Relaxed structures: Mo4Co3

The amount of V in Mo4Co3 was varied, by putting it in place of one Mo atom (14-fold site) in cells of 28 and 7 atoms. In each cell the atoms and the lattice relaxed.

Mo4Co3 (P6/mmm), relaxed in LDA (Quantum ESPRESSO):
{"group": "P6/mmm", "cell": {"a": 4.67, "c": 4.682}, "sites": [["Co", "3g", 0, 0.5, 0.5], ["Mo", "2c", "1/3", "2/3", 0], ["Mo", "2e", 0, 0, 0.2446]]}

Mo4Co3 (P6/mmm), relaxed in GAM (VASP):
{"group": "P6/mmm", "cell": {"a": 4.744, "c": 4.784}, "sites": [["Co", "3g", 0, 0.5, 0.5], ["Mo", "2c", "1/3", "2/3", 0], ["Mo", "2e", 0, 0, 0.2444]]}

Mo4Co3 (P6/mmm), relaxed in r2SCAN+rVV10 (our DFT code):
{"group": "P6/mmm", "cell": {"a": 4.717, "c": 4.727}, "sites": [["Co", "3g", 0, 0.5, 0.5], ["Mo", "2c", "1/3", "2/3", 0], ["Mo", "2e", 0, 0, 0.2442]]}

Mo4Co3 (P6/mmm), relaxed in HSE03 (our DFT code):
{"group": "P6/mmm", "cell": {"a": 4.711, "c": 4.711}, "sites": [["Co", "3g", 0, 0.5, 0.5], ["Mo", "2c", "1/3", "2/3", 0], ["Mo", "2e", 0, 0, 0.2423]]}

V substituting for Mo (14-fold site) in Mo4Co3 (P6/mmm), 6.25% V, relaxed in r2SCAN (our DFT code):
{"group": "Fmm2", "cell": {"a": 9.454, "b": 16.369, "c": 9.412}, "sites": [["Co", "8c", 0, 0.25, 0.2494], ["Co", "8d", 0.2493, 0, 0.7513], ["Co", "16e", 0.1247, 0.1245, 0.7509], ["Co", "16e", 0.125, 0.1248, 0.2496], ["Mo", "4a", 0, 0, 0.1181], ["Mo", "4a", 0, 0, 0.378], ["Mo", "4a", 0, 0, 0.6276], ["Mo", "8b", 0.25, 0.25, 0.1224], ["Mo", "8b", 0.25, 0.25, 0.3779], ["Mo", "8c", 0, 0.1656, 0.9985], ["Mo", "8c", 0, 0.1662, 0.5001], ["Mo", "16e", 0.2491, 0.0826, 0.9993], ["V", "4a", 0, 0, 0.8779]]}

V substituting for Mo (14-fold site) in Mo4Co3 (P6/mmm), 6.25% V, relaxed in PBEsol (our DFT code):
{"group": "Fmm2", "cell": {"a": 9.409, "b": 16.291, "c": 9.37}, "sites": [["Co", "8c", 0, 0.25, 0.2494], ["Co", "8d", 0.2494, 0, 0.7512], ["Co", "16e", 0.1248, 0.1246, 0.751], ["Co", "16e", 0.125, 0.1248, 0.2495], ["Mo", "4a", 0, 0, 0.1177], ["Mo", "4a", 0, 0, 0.3779], ["Mo", "4a", 0, 0, 0.6276], ["Mo", "8b", 0.25, 0.25, 0.1224], ["Mo", "8b", 0.25, 0.25, 0.3778], ["Mo", "8c", 0, 0.1657, 0.9986], ["Mo", "8c", 0, 0.1662, 0.5002], ["Mo", "16e", 0.2492, 0.0827, 0.9994], ["V", "4a", 0, 0, 0.8779]]}

V substituting for Mo (14-fold site) in Mo4Co3 (P6/mmm), 6.25% V, relaxed in GAM (VASP):
{"group": "Fmm2", "cell": {"a": 9.486, "b": 16.424, "c": 9.508}, "sites": [["Co", "8c", 0, 0.25, 0.7505], ["Co", "8d", 0.2495, 0, 0.2489], ["Co", "16e", 0.1248, 0.1247, 0.2491], ["Co", "16e", 0.125, 0.1248, 0.7504], ["Mo", "4a", 0, 0, 0.3734], ["Mo", "4a", 0, 0, 0.6225], ["Mo", "4a", 0, 0, 0.8817], ["Mo", "8b", 0.25, 0.25, 0.1224], ["Mo", "8b", 0.25, 0.25, 0.3776], ["Mo", "8c", 0, 0.1659, 0.0012], ["Mo", "8c", 0, 0.1663, 0.4996], ["Mo", "16e", 0.2494, 0.0829, 0.0004], ["V", "4a", 0, 0, 0.1226]]}

V substituting for Mo (14-fold site) in Mo4Co3 (P6/mmm), 6.25% V, relaxed in r2SCAN+rVV10 (our DFT code):
{"group": "Fmm2", "cell": {"a": 9.43, "b": 16.328, "c": 9.389}, "sites": [["Co", "8c", 0, 0.25, 0.2494], ["Co", "8d", 0.2493, 0, 0.7513], ["Co", "16e", 0.1247, 0.1245, 0.7509], ["Co", "16e", 0.125, 0.1248, 0.2496], ["Mo", "4a", 0, 0, 0.118], ["Mo", "4a", 0, 0, 0.3779], ["Mo", "4a", 0, 0, 0.6277], ["Mo", "8b", 0.25, 0.25, 0.1224], ["Mo", "8b", 0.25, 0.25, 0.3778], ["Mo", "8c", 0, 0.1656, 0.9986], ["Mo", "8c", 0, 0.1662, 0.5001], ["Mo", "16e", 0.2491, 0.0826, 0.9994], ["V", "4a", 0, 0, 0.8778]]}

V substituting for Mo (14-fold site) in Mo4Co3 (P6/mmm), 6.25% V, relaxed in HSE06 (our DFT code):
{"group": "Fmm2", "cell": {"a": 9.43, "b": 16.271, "c": 9.347}, "sites": [["Co", "8c", 0, 0.2499, 0.2494], ["Co", "8d", 0.2491, 0, 0.7512], ["Co", "16e", 0.1246, 0.1244, 0.7506], ["Co", "16e", 0.125, 0.1246, 0.2497], ["Mo", "4a", 0, 0, 0.1179], ["Mo", "4a", 0, 0, 0.3784], ["Mo", "4a", 0, 0, 0.6277], ["Mo", "8b", 0.25, 0.25, 0.1215], ["Mo", "8b", 0.25, 0.25, 0.3786], ["Mo", "8c", 0, 0.1654, 0.9988], ["Mo", "8c", 0, 0.1663, 0.5001], ["Mo", "16e", 0.2488, 0.082, 0.9993], ["V", "4a", 0, 0, 0.8779]]}

V substituting for Mo (14-fold site) in Mo4Co3 (P6/mmm), 6.25% V, relaxed in HSE03 (our DFT code):
{"group": "Fmm2", "cell": {"a": 9.427, "b": 16.288, "c": 9.357}, "sites": [["Co", "8c", 0, 0.25, 0.2493], ["Co", "8d", 0.2492, 0, 0.7513], ["Co", "16e", 0.1247, 0.1245, 0.7508], ["Co", "16e", 0.125, 0.1247, 0.2497], ["Mo", "4a", 0, 0, 0.1177], ["Mo", "4a", 0, 0, 0.3783], ["Mo", "4a", 0, 0, 0.6277], ["Mo", "8b", 0.25, 0.25, 0.1217], ["Mo", "8b", 0.25, 0.25, 0.3785], ["Mo", "8c", 0, 0.1655, 0.9988], ["Mo", "8c", 0, 0.1663, 0.5], ["Mo", "16e", 0.2489, 0.0822, 0.9994], ["V", "4a", 0, 0, 0.8779]]}

V substituting for Mo (14-fold site) in Mo4Co3 (P6/mmm), 6.25% V, relaxed in LDA (CP2K):
{"group": "Fmm2", "cell": {"a": 9.345, "b": 16.178, "c": 9.326}, "sites": [["Co", "8c", 0, 0.25, 0.2494], ["Co", "8d", 0.2493, 0, 0.7514], ["Co", "16e", 0.1247, 0.1245, 0.7513], ["Co", "16e", 0.125, 0.1248, 0.2494], ["Mo", "4a", 0, 0, 0.1173], ["Mo", "4a", 0, 0, 0.3778], ["Mo", "4a", 0, 0, 0.6285], ["Mo", "8b", 0.25, 0.25, 0.1227], ["Mo", "8b", 0.25, 0.25, 0.3776], ["Mo", "8c", 0, 0.1657, 0.9983], ["Mo", "8c", 0, 0.1662, 0.5002], ["Mo", "16e", 0.2492, 0.0826, 0.9991], ["V", "4a", 0, 0, 0.8777]]}

V substituting for Mo (14-fold site) in Mo4Co3 (P6/mmm), 25% V, relaxed in r2SCAN (our DFT code):
7
Lattice="4.7157 0 0 -2.3578 4.0839 0 0 0 4.615" pbc="T T T"
Mo 2.358 1.361 0.022
Mo 0 2.723 0.022
V 0 0 1.12
Co 2.358 0 2.3
Co -1.179 2.042 2.3
Co 1.179 2.042 2.3
Mo 0 0 3.475

V substituting for Mo (14-fold site) in Mo4Co3 (P6/mmm), 25% V, relaxed in PBEsol (our DFT code):
7
Lattice="4.6935 0 0 -2.3467 4.0647 0 0 0 4.5934" pbc="T T T"
Mo 2.347 1.355 0.02
Mo 0 2.71 0.02
V 0 0 1.116
Co 2.347 0 2.288
Co -1.173 2.032 2.288
Co 1.173 2.032 2.288
Mo 0 0 3.463

V substituting for Mo (14-fold site) in Mo4Co3 (P6/mmm), 25% V, relaxed in LDA (Quantum ESPRESSO):
7
Lattice="4.6577 0 0 -2.3288 4.0337 0 0 0 4.5531" pbc="T T T"
Mo 2.329 1.345 0.022
Mo 0 2.689 0.022
V 0 0 1.105
Co 2.329 0 2.268
Co -1.164 2.017 2.268
Co 1.164 2.017 2.268
Mo 0 0 3.43

V substituting for Mo (14-fold site) in Mo4Co3 (P6/mmm), 25% V, relaxed in GAM (VASP):
7
Lattice="4.7306 0 0 -2.3653 4.0968 0 0 0 4.6697" pbc="T T T"
Mo 2.365 1.366 0.012
Mo 0 2.731 0.012
V 0 0 1.144
Co 2.365 0 2.327
Co -1.183 2.048 2.327
Co 1.183 2.048 2.327
Mo 0 0 3.525

V substituting for Mo (14-fold site) in Mo4Co3 (P6/mmm), 25% V, relaxed in r2SCAN+rVV10 (our DFT code):
7
Lattice="4.7034 0 0 -2.3517 4.0733 0 0 0 4.6037" pbc="T T T"
Mo 2.352 1.358 0.021
Mo 0 2.716 0.021
V 0 0 1.118
Co 2.352 0 2.294
Co -1.176 2.037 2.294
Co 1.176 2.037 2.294
Mo 0 0 3.467

V substituting for Mo (14-fold site) in Mo4Co3 (P6/mmm), 25% V, relaxed in HSE06 (our DFT code):
7
Lattice="4.6933 0 0 -2.3467 4.0645 0 0 0 4.5853" pbc="T T T"
Mo 2.347 1.355 0.025
Mo 0 2.71 0.025
V 0 0 1.11
Co 2.347 0 2.289
Co -1.173 2.032 2.289
Co 1.173 2.032 2.289
Mo 0 0 3.435

V substituting for Mo (14-fold site) in Mo4Co3 (P6/mmm), 25% V, relaxed in HSE03 (our DFT code):
7
Lattice="4.6961 0 0 -2.3481 4.067 0 0 0 4.5888" pbc="T T T"
Mo 2.348 1.356 0.025
Mo 0 2.711 0.025
V 0 0 1.111
Co 2.348 0 2.29
Co -1.174 2.033 2.29
Co 1.174 2.033 2.29
Mo 0 0 3.442
